WRuAl2 (Ama2)

WRuAl2 was modelled from WRuIr2 (Ama2) by replacing Ir by Al.

How was it computed?
Our DFT code relaxed the cell in r2SCAN, with our DFT code's soft PAW datasets, plane waves to 500 eV, Gaussian smearing of 0.1 eV. That geometry also served for the hybrid HSE06 (our DFT code).

Computing times, on virtual CPUs of a shared AMD EPYC server
Method | k-points | One run
r2SCAN (our DFT code) | 8×7×7 | 42 s on 1 CPU
mTASK (VASP) | 8×7×7 | not given
r2SCAN+D3(BJ)-ATM (our DFT code) | 8×7×7 | 71 s on 2 CPUs
HSE06 (our DFT code) | 7×6×6 | 64 s on 4 CPUs
HSE03+SOC (our DFT code) | 7×6×6 | 4.8 min on 12 CPUs
PBEsol+DMFT (w2dynamics) | 8×8×8 | not given
One run is the wall time to compute the 8-atom cell from scratch, at fixed geometry with those k-points, plus any analysis of its bands, orbitals and charges, which differs between methods. DMFT's k-points and times are for primitive cells, which can have fewer atoms, and one run covers its bands and all the iterations of its loop.

In a related crystal, the density of states at E_F still moved on a denser k-mesh. The resistivity is only the part that phonons cause in a perfect, ordered crystal, by the Boltzmann equation with harmonic phonons and no thermal expansion. In tests, half of 74 compounds measured 1.1 to 2 times r2SCAN's value, or 1.2 to 2.1 times PBEsol's, in part from their defects. A quarter measured more, carbides often several times as much, and a few about a third less than was computed. Spin-orbit coupling is left out, and can matter with W: in tests with Ta, W, Re, Ir and Pt, leaving it out put the resistivity 4 to 36% low. With a mean free path under about 3 nm a real metal's resistivity begins to saturate. That is left out, and may be why PBEsol puts titanium's and vanadium's about 25% high. Vanadium's is 60% high in r2SCAN, which makes its coupling too strong. The mean over directions is the inverse of the mean conductivity, and is near a polycrystal's value. HSE06 tends to make a metal's bands too wide and its moments too large, so a GGA is often nearer to measurement. The density of states is a broadened average over interpolated bands, and can be 20% or more from the value at the Fermi level itself.

What does the calculation predict?
Method | Volume per atom (Å³) | Resistivity from phonons at 300 K (mean over directions), in μΩ cm | Density of states at E_F (states/eV per atom)
r2SCAN | 14.54 | 132.3 | 0.51
HSE06 | n/a | n/a | 0.33

It has no band gap in r2SCAN, and the states at the Fermi level are mainly W d and Ru d. It has none in HSE06 or HSE03+SOC either. Dynamical mean-field theory (PBEsol+DMFT in w2dynamics; U = 4.7 eV and J = 0.62 eV on Ru d) describes the paramagnet at 600 K. Such results depend on U and J. The paramagnet is a Fermi liquid. It has a mass enhancement of 1.1 and no large unscreened d moment.

What is known of its stability?
At 0 K, r2SCAN finds no imaginary vibration in a supercell of 96 atoms.

Where are the atoms?
data_WRuAl2
_symmetry_space_group_name_H-M 'Ama2'
_symmetry_Int_Tables_number 40
_cell_length_a 4.549
_cell_length_b 9.392
_cell_length_c 5.446
_cell_angle_alpha 90
_cell_angle_beta 90
_cell_angle_gamma 90
loop_
_atom_site_label
_atom_site_fract_x
_atom_site_fract_y
_atom_site_fract_z
Ru1 0.25 0.4021 0.2444
W1 0.25 0.1709 0.0131
Al1 0.25 0.1532 0.5117
Al2 0.75 0.0824 0.2398